Relaxed structures: Al14GeP12As3

A second Ge atom was put on Al sites at different distances from the first, in Ge-doped Al5P4As. All runs used one cell of 30 atoms, in which the atoms and the lattice relaxed.

Al14GeP12As3 (Cm), spin-polarized, relaxed in PBE (GPAW):
{"group": "Cm", "cell": {"a": 6.829, "b": 11.829, "c": 16.135, "beta": 98.1}, "sites": [["Al", "2a", 0.0012, 0, 0.0057], ["Al", "2a", 0.0987, 0.5, 0.7956], ["Al", "2a", 0.1996, 0, 0.5979], ["Al", "2a", 0.3013, 0.5, 0.4], ["Al", "4b", 0.0022, 0.333, 0.0057], ["Al", "4b", 0.0981, 0.1668, 0.7952], ["Al", "4b", 0.1989, 0.3336, 0.5976], ["Al", "4b", 0.299, 0.1674, 0.4002], ["Al", "4b", 0.4009, 0.333, 0.2009], ["As", "2a", 0.4511, 0.5, 0.8507], ["As", "4b", 0.4495, 0.1664, 0.8507], ["Ge", "2a", 0.4027, 0, 0.2062], ["P", "2a", 0.049, 0.5, 0.6464], ["P", "2a", 0.1502, 0, 0.4482], ["P", "2a", 0.2615, 0.5, 0.2505], ["P", "2a", 0.3513, 0, 0.054], ["P", "4b", 0.0484, 0.1668, 0.6458], ["P", "4b", 0.1485, 0.3339, 0.448], ["P", "4b", 0.2453, 0.1719, 0.2508], ["P", "4b", 0.3508, 0.3333, 0.0524]]}

Al13Ge2P12As3 (Cm), close pair, relaxed in PBE (GPAW):
{"group": "Cm", "cell": {"a": 6.865, "b": 11.86, "c": 16.093, "beta": 98.12}, "sites": [["Al", "2a", 0.0011, 0, 0.0061], ["Al", "2a", 0.0992, 0.5, 0.7961], ["Al", "2a", 0.2018, 0, 0.598], ["Al", "4b", 0.0012, 0.3331, 0.006], ["Al", "4b", 0.098, 0.1666, 0.7952], ["Al", "4b", 0.1984, 0.3331, 0.5978], ["Al", "4b", 0.3, 0.168, 0.3987], ["Al", "4b", 0.4012, 0.3326, 0.2013], ["As", "2a", 0.4509, 0.5, 0.8507], ["As", "4b", 0.449, 0.1666, 0.8504], ["Ge", "2a", 0.3055, 0.5, 0.4031], ["Ge", "2a", 0.4012, 0, 0.2075], ["P", "2a", 0.0499, 0.5, 0.6462], ["P", "2a", 0.164, 0, 0.448], ["P", "2a", 0.2618, 0.5, 0.2506], ["P", "2a", 0.3506, 0, 0.054], ["P", "4b", 0.0476, 0.1663, 0.6452], ["P", "4b", 0.1439, 0.329, 0.4479], ["P", "4b", 0.2436, 0.1728, 0.25], ["P", "4b", 0.3493, 0.3337, 0.0524]]}

Al13Ge2P12As3 (P1), far pair, relaxed in PBE (GPAW):
30
Lattice="-5.9286 -3.413 -0.0065 -5.9368 3.4272 -0.0078 1.9598 -1.1395 -15.9689" pbc="T T T"
As -9.903 -1.12 -13.591
As -5.958 -1.13 -13.591
As -1.993 -1.141 -13.585
Al -3.983 -2.266 -12.712
Al -2.001 1.138 -12.711
Al -5.949 1.154 -12.715
P -4.025 -2.237 -10.326
P -1.989 1.084 -10.327
P -5.886 1.18 -10.331
Ge -7.925 0.016 -9.587
Al -3.966 0.014 -9.531
Al -0.02 0.006 -9.532
P -3.955 0.006 -7.151
P -0.01 0.002 -7.152
P -7.913 0.003 -7.145
Al -5.924 -1.135 -6.399
Al -1.981 -1.137 -6.403
Al -3.98 2.286 -6.4
P -1.979 -1.214 -4.023
P -5.884 -1.107 -4.011
P -4.026 2.321 -4.017
Ge -1.993 1.141 -3.28
Al -3.958 -2.275 -3.223
Al -5.947 1.142 -3.222
P -7.894 -2.271 -0.851
P -3.942 -2.274 -0.849
P -5.926 1.147 -0.846
Al -5.913 -3.413 -0.097
Al -7.905 0.02 -0.098
Al -3.955 0.001 -0.093
